Computed properties of La3Y3Hg3Mg2Al (Imm2)

La3Y3Hg3Mg2Al was derived from LaYZnAl (F-43m) by replacing 66.7% of the Al by Ga in an ordered pattern, then replacing Ga by Mg, then replacing Zn by Hg.

How was it computed?
The geometry is from r2SCAN (500 eV cutoff) under symmetry constraints. Values from the hybrid HSE06 and PBEsol follow a separate relaxation.

Computing times, on virtual CPUs of a shared AMD EPYC server
Method | k-points | One run
r2SCAN | 6×6×6 | 2.2 min on 2 CPUs
PBEsol | 6×6×6 | 1.9 min on 1 CPU
r2SCAN+SOC | 6×6×6 | 95 s on 8 CPUs
HSEsol | 6×6×6 | 2 min on 12 CPUs
HSE06 | 6×6×6 | 1.7 min on 16 CPUs
One run is the wall time to compute the 12-atom cell from scratch, at fixed geometry with those k-points, plus any analysis of its bands, orbitals and charges, which differs between methods.

HSE06 tends to make a metal's bands too wide and its moments too large, so a GGA is often nearer to measurement. The density of states is a broadened average over interpolated bands, and can be 20% or more from the value at the Fermi level itself.

Where are the atoms?
data_La3Y3Hg3Mg2Al
_symmetry_space_group_name_H-M 'Imm2'
_symmetry_Int_Tables_number 44
_cell_length_a 5.344
_cell_length_b 16.522
_cell_length_c 7.609
_cell_angle_alpha 90
_cell_angle_beta 90
_cell_angle_gamma 90
loop_
_atom_site_label
_atom_site_fract_x
_atom_site_fract_y
_atom_site_fract_z
Mg1 0 0.3301 0.7541
Al1 0 0 0.7441
Hg1 0 0.3075 0.2379
Hg2 0 0 0.2661
Y1 0 0.1638 0.509
Y2 0 0.5 0.4963
La1 0 0.1544 0.9849
La2 0 0.5 0.0217

What does the calculation predict?
Property | r2SCAN | HSE06 | PBEsol
Formation energy (eV/atom) | −0.385 | −0.420 | −0.363
Volume per atom (Å³) | 27.99 | 28.10 | 26.79
Bulk modulus (GPa) | n/a | n/a | 54
Density of states within 0.4 eV of E_F (states/eV per atom) | 0.82 | 0.69 | 0.94
Shear modulus (GPa) | n/a | n/a | 20
Debye temperature from elasticity (K) | n/a | n/a | 189

It has no band gap in r2SCAN, and the states at the Fermi level are mainly Y d and La d. It has none in HSEsol or HSE06 either.

What is known of its stability?
At 0 K, r2SCAN finds no imaginary vibration at the zone centre.